Relaxed structures: In5P2As2Sb

One point defect at a time was put into In5P2As2Sb: In-on-As antisite (site 1 of 2); P-on-As antisite (site 2 of 2); In vacancy (site 5 of 5). The perfect cell has 30 atoms. Its lattice was held, and the atoms relaxed.

In5P2As2Sb (Cm), relaxed in LDA (VASP):
{"group": "Cm", "cell": {"a": 7.393, "b": 4.268, "c": 17.651, "beta": 98.02}, "sites": [["As", "2a", 0.0992, 0.5, 0.7976], ["As", "2a", 0.3037, 0.5, 0.4097], ["In", "2a", 0.0445, 0, 0.1343], ["In", "2a", 0.1491, 0.5, 0.9469], ["In", "2a", 0.2493, 0, 0.7477], ["In", "2a", 0.353, 0.5, 0.5596], ["In", "2a", 0.4538, 0, 0.3601], ["P", "2a", 0.2007, 0, 0.6029], ["P", "2a", 0.497, 0.5, 0.9907], ["Sb", "2a", 0.3999, 0, 0.2005]]}

A neutral In-on-As antisite (site 1 of 2) in In5P2As2Sb (Cm), 30-atom cell, relaxed in LDA (VASP):
30
Lattice="0 7.3925 0 6.4021 -3.6963 0 -2.134 -1.2321 -17.4784" pbc="T T T"
P 2.107 -1.219 -17.358
P 4.265 2.434 -17.358
P 0.024 2.478 -17.354
In 4.265 -2.466 -16.674
In 2.132 1.23 -16.553
In -0.002 4.928 -16.553
In 4.274 -2.46 -14.007
As 2.128 1.23 -13.919
As -0.005 4.924 -13.919
In 0.038 -0.03 -12.999
In 4.261 0.048 -12.999
In 2.096 3.674 -13.006
P 0.022 -0.013 -10.475
P 4.268 0.026 -10.475
P 2.119 3.688 -10.481
In 2.151 -1.241 -9.755
In -0.012 2.457 -9.773
In 4.269 2.483 -9.755
As 0.002 2.466 -7.163
As 2.147 -1.23 -7.141
As 4.276 2.474 -7.141
In 4.281 -2.457 -6.301
In 2.136 1.239 -6.32
In 0.007 4.927 -6.32
Sb 4.295 -2.449 -3.527
Sb 2.096 1.249 -3.54
Sb -0.005 4.887 -3.54
In -0.003 -0.049 -2.366
In 4.224 0.023 -2.366
In 2.163 3.713 -2.362

A neutral P-on-As antisite (site 2 of 2) in In5P2As2Sb (Cm), 30-atom cell, relaxed in LDA (VASP):
30
Lattice="0 7.3925 0 6.4021 -3.6963 0 -2.134 -1.2321 -17.4784" pbc="T T T"
P 2.134 -1.234 -17.324
P -0.002 2.466 -17.324
P 4.271 2.466 -17.32
In 2.133 1.232 -16.554
In 4.268 -2.463 -16.548
In 0.001 4.928 -16.548
As 4.268 -2.459 -13.933
As 2.13 1.23 -13.938
As 0.005 4.926 -13.933
In -0.005 -0.003 -13.056
In 4.268 0.008 -13.056
In 2.141 3.692 -13.056
P -0.008 -0.004 -10.52
P 4.266 0.007 -10.52
P 2.14 3.691 -10.52
In 2.133 -1.233 -9.771
In -0.001 2.464 -9.771
In 4.267 2.464 -9.721
As 2.137 -1.231 -7.152
As 0.003 2.466 -7.152
P 4.271 2.466 -7.166
In 4.271 -2.521 -6.321
In 2.186 1.262 -6.322
In -0.048 4.959 -6.321
Sb 4.267 -2.471 -3.524
Sb 2.136 1.233 -3.524
Sb -0.007 4.931 -3.524
In -0.001 0 -2.358
In 4.266 -0.003 -2.362
In 2.13 3.696 -2.362

A neutral In vacancy (site 5 of 5) in In5P2As2Sb (Cm), 30-atom cell, spin-polarized, relaxed in LDA (VASP):
29
Lattice="0 7.3925 0 6.4021 -3.6963 0 -2.134 -1.2321 -17.4784" pbc="T T T"
P 0.002 2.465 -17.383
P 4.27 2.465 -17.383
In 4.198 -2.422 -16.671
In 2.136 1.15 -16.671
In 0.068 4.968 -16.665
As 4.265 -2.457 -14.003
As 2.139 1.226 -14.003
As 0.001 4.929 -14.001
In 0.002 0 -13.108
In 4.266 -0.001 -13.083
In 2.135 3.698 -13.108
P -0.003 0.001 -10.544
P 4.267 -0.001 -10.509
P 2.133 3.693 -10.544
In 2.12 -1.24 -9.729
In 0.009 2.457 -9.727
In 4.266 2.476 -9.727
As 2.11 -1.246 -7.081
As 0.029 2.453 -7.082
As 4.273 2.494 -7.082
In 4.271 -2.43 -6.151
In 2.165 1.218 -6.151
In -0.027 4.913 -6.143
Sb 4.272 -1.847 -3.348
Sb 2.671 0.927 -3.348
Sb 5.856 0.917 -3.341
In -0.002 0 -2.463
In 2.133 3.694 -2.463
P 4.265 -0.002 -0.156
